Tetragonal Ni2ZnHgGa2 from first principles

Ni2ZnHgGa2 was modelled from NiZnGa (P42/mmc) by making a 2 + 2 superlattice of Zn and Hg (001) planes.

How was it computed?
Structure relaxed by r2SCAN in the program VASP. Relaxed separately: PBEsol (VASP).

Computing times, on virtual CPUs of a shared Intel Xeon server
Method | k-points | One run
r2SCAN (VASP) | 7×7×3 | 6.7 min on 2 CPUs
PBEsol (VASP) | 7×7×3 | 3.9 min on 1 CPU
One run is the wall time to compute the 12-atom cell from scratch, at fixed geometry with those k-points, plus any analysis of its bands, orbitals and charges, which differs between methods.

The properties listed below are for a state with no moment on Ni. Optical values are for the mean permittivity over polarisations, from direct transitions, broadened by 0.1 eV or more, and lack excitons, local fields and phonons. They have a k-mesh of their own (12×12×6), which can leave them a few per cent off. Free electrons have Gaussian fillings of 0.2 eV here, and an assumed damping of 0.1 eV. In tests on known metals, the reflectance of orange or red light was typically 5 points off, but up to 30 in coloured ones such as copper and gold. In tests on known crystals, the index and extinction at 193 nm were typically 0.1 off, and at times 0.6. The density of states is a broadened average over interpolated bands, and can be 20% or more from the value at the Fermi level itself.

Where are the atoms?
data_Ni2ZnHgGa2
_symmetry_space_group_name_H-M 'P-4m2'
_symmetry_Int_Tables_number 115
_cell_length_a 4.21
_cell_length_b 4.21
_cell_length_c 10.865
_cell_angle_alpha 90
_cell_angle_beta 90
_cell_angle_gamma 90
loop_
_atom_site_label
_atom_site_fract_x
_atom_site_fract_y
_atom_site_fract_z
Ni1 0 0 0
Ni2 0 0 0.5
Ni3 0 0 0.2654
Hg1 0.5 0 0.1284
Zn1 0 0.5 0.3777
Ga1 0 0.5 0.1354
Ga2 0.5 0 0.3848

What does the calculation predict?
Property | r2SCAN | PBEsol
Formation energy (eV/atom) | −0.145 | −0.180
Volume per atom (Å³) | 16.05 | 15.83
Reflectance at 589 nm (%) | 40.2 | 40.1
Refractive index at 589 nm | 2.27 | 2.61
Extinction coefficient at 193 nm | 2.04 | 2.00
Density of states within 0.4 eV of E_F (states/eV per atom) | 0.40 | 0.42

It has no band gap in r2SCAN, and the states at the Fermi level are mainly Ni d.